NbMo3S4Se4 (Pm)

This crystal was modelled from WMo3S4Se4 (Pm; itself made from MoSe2 by substitution) by replacing W by Nb.

Method
We optimised the atoms and lattice with plane-wave PBE+D3(BJ) in VASP, keeping the symmetry.

Computing times, on virtual CPUs of a shared server
Method | k-points | One run
PBE+D3(BJ) (VASP) | 6×11×3 | 2.1 min on 8 CPUs
One run is the wall time to compute the 12-atom cell from scratch, at fixed geometry with those k-points, plus any analysis of its bands, orbitals and charges, which differs between methods.

The density of states is a broadened average over interpolated bands, and can be 20% or more from the value at the Fermi level itself. The formation energy's elemental references include the S8 molecule.

Properties
Property | PBE+D3(BJ)
Formation energy (eV/atom) | −0.883
Volume per atom (Å³) | 18.81
Density of states within 0.4 eV of E_F (states/eV per atom) | 0.24

It has no band gap in PBE+D3(BJ), and the states at the Fermi level are mainly Mo d and Nb d. The tight-binding model GFN1-xTB has no result, as it relaxes the crystal to another structure.

Structure
Monoclinic, Pm (No. 6), with a = 5.631 Å, b = 3.255 Å, c = 12.321 Å, β = 91.1°
S 1b (0.332, 1/2, 0.1217), 1a (0.162, 0, 0.6279), 1b (0.341, 1/2, 0.3782), 1b (0.671, 1/2, 0.8721)
Se 1a (0.173, 0, 0.8887), 1a (0.824, 0, 0.1136), 1b (0.661, 1/2, 0.6120), 1a (0.836, 0, 0.3857)
Mo 1b (0.333, 1/2, 0.7501), 1b (0.657, 1/2, 0.2500), 1a (0.834, 0, 0.7502)
Nb 1a (0.177, 0, 0.2498)